Relaxed structures: Co4NiCu

In Co4NiCu, every Ni atom was replaced by Pd or Pt. Each began in the structure of Co4NiCu, and the atoms and the lattice relaxed within its symmetry.

Co4NiCu (P-6), spin-polarized, relaxed in LDA (our DFT code):
{"group": "P-6", "cell": {"a": 4.212, "c": 3.969}, "sites": [["Co", "1c", "1/3", "2/3", 0], ["Co", "3k", 0.0007, 0.3332, 0.5], ["Cu", "1e", "2/3", "1/3", 0], ["Ni", "1a", 0, 0, 0]]}

Co4PdCu (P-6), spin-polarized, relaxed in LDA (our DFT code):
{"group": "P-6", "cell": {"a": 4.326, "c": 4.055}, "sites": [["Co", "1c", "1/3", "2/3", 0], ["Co", "3k", 0.0005, 0.3477, 0.5], ["Cu", "1e", "2/3", "1/3", 0], ["Pd", "1a", 0, 0, 0]]}

Co4PdCu (P-6), spin-polarized, relaxed in r2SCAN (our DFT code):
{"group": "P-6", "cell": {"a": 4.41, "c": 4.152}, "sites": [["Co", "1c", "1/3", "2/3", 0], ["Co", "3k", 0.001, 0.3464, 0.5], ["Cu", "1e", "2/3", "1/3", 0], ["Pd", "1a", 0, 0, 0]]}

Co4PtCu (P-6), spin-polarized, relaxed in LDA (our DFT code):
{"group": "P-6", "cell": {"a": 4.343, "c": 4.071}, "sites": [["Co", "1c", "1/3", "2/3", 0], ["Co", "3k", 0.0002, 0.3449, 0.5], ["Cu", "1e", "2/3", "1/3", 0], ["Pt", "1a", 0, 0, 0]]}

Co4PtCu (P-6), spin-polarized, relaxed in r2SCAN (our DFT code):
{"group": "P-6", "cell": {"a": 4.423, "c": 4.162}, "sites": [["Co", "1c", "1/3", "2/3", 0], ["Co", "3k", 0.3432, 0.0001, 0.5], ["Cu", "1e", "2/3", "1/3", 0], ["Pt", "1a", 0, 0, 0]]}

Co4PdCu (P-6), held on the lattice of Co4NiCu, spin-polarized, relaxed in PBEsol (VASP):
{"group": "P-6", "cell": {"a": 4.26, "c": 4.018}, "sites": [["Co", "1c", "1/3", "2/3", 0], ["Co", "3k", 0.0004, 0.3464, 0.5], ["Cu", "1e", "2/3", "1/3", 0], ["Pd", "1a", 0, 0, 0]]}

Co4PdCu (P-6), held on the lattice of Co4NiCu, spin-polarized, relaxed in LDA (our DFT code):
{"group": "P-6", "cell": {"a": 4.212, "c": 3.969}, "sites": [["Co", "1c", "1/3", "2/3", 0], ["Co", "3k", 0.0001, 0.3472, 0.5], ["Cu", "1e", "2/3", "1/3", 0], ["Pd", "1a", 0, 0, 0]]}

Co4PdCu (P-6), held on the lattice of Co4NiCu, spin-polarized, relaxed in r2SCAN (our DFT code):
{"group": "P-6", "cell": {"a": 4.294, "c": 4.058}, "sites": [["Co", "1c", "1/3", "2/3", 0], ["Co", "3k", 0.0003, 0.3458, 0.5], ["Cu", "1e", "2/3", "1/3", 0], ["Pd", "1a", 0, 0, 0]]}
